Relaxed structures: Bi2YS4Cl

In Bi2YS4Cl at 1.5 GPa, every Y atom was replaced by Al, Sc, Ga or Tl. Each began in the structure of Bi2YS4Cl, and the atoms and the lattice relaxed at 1.5 GPa within its symmetry.

Bi2YS4Cl (C2/m), at 1.5 GPa, relaxed in HSE06 (VASP):
{"group": "C2/m", "cell": {"a": 12.648, "b": 3.938, "c": 8.398, "beta": 114.45}, "sites": [["Bi", "4i", 0.2065, 0, 0.7201], ["Cl", "2d", 0, 0.5, 0.5], ["S", "4i", 0.1291, 0.5, 0.9459], ["S", "4i", 0.1682, 0, 0.3279], ["Y", "2a", 0, 0, 0]]}

Bi2AlS4Cl (C2/m), at 1.5 GPa, relaxed in HSE06 (VASP):
{"group": "C2/m", "cell": {"a": 11.957, "b": 3.741, "c": 9.084, "beta": 118.17}, "sites": [["Al", "2a", 0, 0, 0], ["Bi", "4i", 0.2019, 0, 0.7476], ["Cl", "2d", 0, 0.5, 0.5], ["S", "4i", 0.1107, 0.5, 0.9433], ["S", "4i", 0.1563, 0, 0.2848]]}

Bi2AlS4Cl (C2/m), at 1.5 GPa, relaxed in PBEsol (VASP) (doubtful: it relaxed to a cell whose proportions differ from the given one's by over 8%):
{"group": "C2/m", "cell": {"a": 11.866, "b": 3.744, "c": 8.322, "beta": 115.59}, "sites": [["Al", "2a", 0, 0, 0], ["Bi", "4i", 0.2036, 0, 0.7263], ["Cl", "2d", 0, 0.5, 0.5], ["S", "4i", 0.1141, 0.5, 0.9418], ["S", "4i", 0.1489, 0, 0.3059]]}

Bi2AlS4Cl (C2/m), at 1.5 GPa, relaxed in r2SCAN (VASP):
{"group": "C2/m", "cell": {"a": 12.005, "b": 3.759, "c": 8.766, "beta": 117.07}, "sites": [["Al", "2a", 0, 0, 0], ["Bi", "4i", 0.2046, 0, 0.7379], ["Cl", "2d", 0, 0.5, 0.5], ["S", "4i", 0.1117, 0.5, 0.9431], ["S", "4i", 0.152, 0, 0.2944]]}

Bi2ScS4Cl (C2/m), at 1.5 GPa, relaxed in HSE06 (VASP):
{"group": "C2/m", "cell": {"a": 12.3, "b": 3.833, "c": 8.538, "beta": 115.89}, "sites": [["Bi", "4i", 0.2078, 0, 0.7265], ["Cl", "2d", 0, 0.5, 0.5], ["S", "4i", 0.1208, 0.5, 0.9441], ["S", "4i", 0.16, 0, 0.317], ["Sc", "2a", 0, 0, 0]]}

Bi2ScS4Cl (C2/m), at 1.5 GPa, relaxed in PBEsol (VASP):
{"group": "C2/m", "cell": {"a": 12.102, "b": 3.811, "c": 8.253, "beta": 114.45}, "sites": [["Bi", "4i", 0.2051, 0, 0.7193], ["Cl", "2d", 0, 0.5, 0.5], ["S", "4i", 0.1216, 0.5, 0.9407], ["S", "4i", 0.1552, 0, 0.3222], ["Sc", "2a", 0, 0, 0]]}

Bi2ScS4Cl (C2/m), at 1.5 GPa, relaxed in r2SCAN (VASP):
{"group": "C2/m", "cell": {"a": 12.31, "b": 3.848, "c": 8.501, "beta": 115.43}, "sites": [["Bi", "4i", 0.2075, 0, 0.7245], ["Cl", "2d", 0, 0.5, 0.5], ["S", "4i", 0.1207, 0.5, 0.9434], ["S", "4i", 0.1584, 0, 0.3181], ["Sc", "2a", 0, 0, 0]]}

Bi2GaS4Cl (C2/m), at 1.5 GPa, relaxed in HSE06 (VASP):
{"group": "C2/m", "cell": {"a": 12.015, "b": 3.804, "c": 9.004, "beta": 118.19}, "sites": [["Bi", "4i", 0.1997, 0, 0.7487], ["Cl", "2d", 0, 0.5, 0.5], ["Ga", "2a", 0, 0, 0], ["S", "4i", 0.1136, 0.5, 0.9403], ["S", "4i", 0.1593, 0, 0.2854]]}

Bi2GaS4Cl (C2/m), at 1.5 GPa, relaxed in PBEsol (VASP) (doubtful: it relaxed to a cell whose proportions differ from the given one's by over 8%):
{"group": "C2/m", "cell": {"a": 11.88, "b": 3.789, "c": 8.272, "beta": 115.26}, "sites": [["Bi", "4i", 0.2015, 0, 0.7261], ["Cl", "2d", 0, 0.5, 0.5], ["Ga", "2a", 0, 0, 0], ["S", "4i", 0.1173, 0.5, 0.9408], ["S", "4i", 0.1516, 0, 0.3078]]}

Bi2GaS4Cl (C2/m), at 1.5 GPa, relaxed in r2SCAN (VASP):
{"group": "C2/m", "cell": {"a": 12.026, "b": 3.814, "c": 8.705, "beta": 116.88}, "sites": [["Bi", "4i", 0.2024, 0, 0.7386], ["Cl", "2d", 0, 0.5, 0.5], ["Ga", "2a", 0, 0, 0], ["S", "4i", 0.1148, 0.5, 0.941], ["S", "4i", 0.1549, 0, 0.2957]]}

Bi2TlS4Cl (C2/m), at 1.5 GPa, relaxed in HSE06 (VASP):
{"group": "C2/m", "cell": {"a": 12.57, "b": 3.953, "c": 8.415, "beta": 115.9}, "sites": [["Bi", "4i", 0.2005, 0, 0.7304], ["Cl", "2d", 0, 0.5, 0.5], ["S", "4i", 0.1295, 0.5, 0.9398], ["S", "4i", 0.1694, 0, 0.316], ["Tl", "2a", 0, 0, 0]]}

Bi2TlS4Cl (C2/m), at 1.5 GPa, relaxed in PBEsol (VASP):
{"group": "C2/m", "cell": {"a": 12.276, "b": 3.926, "c": 8.157, "beta": 113.23}, "sites": [["Bi", "4i", 0.198, 0, 0.7154], ["Cl", "2d", 0, 0.5, 0.5], ["S", "4i", 0.133, 0.5, 0.9432], ["S", "4i", 0.1653, 0, 0.3279], ["Tl", "2a", 0, 0, 0]]}

Bi2TlS4Cl (C2/m), at 1.5 GPa, relaxed in r2SCAN (VASP):
{"group": "C2/m", "cell": {"a": 12.51, "b": 3.963, "c": 8.364, "beta": 114.62}, "sites": [["Bi", "4i", 0.2009, 0, 0.7236], ["Cl", "2d", 0, 0.5, 0.5], ["S", "4i", 0.1305, 0.5, 0.9424], ["S", "4i", 0.1673, 0, 0.3219], ["Tl", "2a", 0, 0, 0]]}
